Crystal record: CdPbPF (P-6m2)

CdPbPF was modelled from CdHgAsCl (P3m1; itself made from CdS by substitution) by replacing Cl by F, then replacing As by P, then replacing Hg by Pb.

How was it computed?
Structure relaxed by LDA in the program VASP. Also run on that structure: LAK (VASP). Relaxed separately: the machine-learned potential PET-MAD-S 1.6.

Computing times, on virtual CPUs of a shared server
Method | k-points | One run
LDA (VASP) | 11×11×8 | 86 s on 1 CPU
LAK (VASP) | 11×11×8 | 7 min on 1 CPU
PET-MAD-S 1.6 | n/a | under 1 s on 1 CPU
One run is the wall time to compute the 4-atom cell from scratch, at fixed geometry with those k-points, plus any analysis of its bands, orbitals and charges, which differs between methods.

The cell's proportions changed by 22% as it relaxed. A machine-learned potential finds that this structure, once disturbed, distorts and gains at least 104 meV per atom. The density of states is a broadened average over interpolated bands, and can be 20% or more from the value at the Fermi level itself. The formation energy's elemental references include orthorhombic P. The Fermi velocity is from interpolated bands, which at times puts it 10 to 20% too low.

Where are the atoms?
The crystal is hexagonal (P-6m2). Its primitive cell in fractional coordinates:
a, b, c = 4.868, 4.868, 4.912 Å; α, β, γ = 90°, 90°, 120°
F 0 0 0.9385
P 0.6667 0.3333 0.4385
Cd 0.6667 0.3333 0.9385
Pb 0 0 0.4385

What is known of its stability?
At 0 K, PET-MAD-S 1.6 finds it unstable, with imaginary vibration at the zone centre (down to 76i cm⁻¹).

What does the calculation predict?
Method | Formation energy (eV/atom) | Volume per atom (Å³) | Density of states at E_F (states/eV per atom) | Mean Fermi velocity (10⁵ m/s)
LDA | −0.642 | 25.20 | 0.28 | 6.5
PET-MAD-S 1.6 | −0.756 | 27.55 | n/a | n/a
LAK | n/a | n/a | 0.20 | 6.7

It has no band gap in LDA.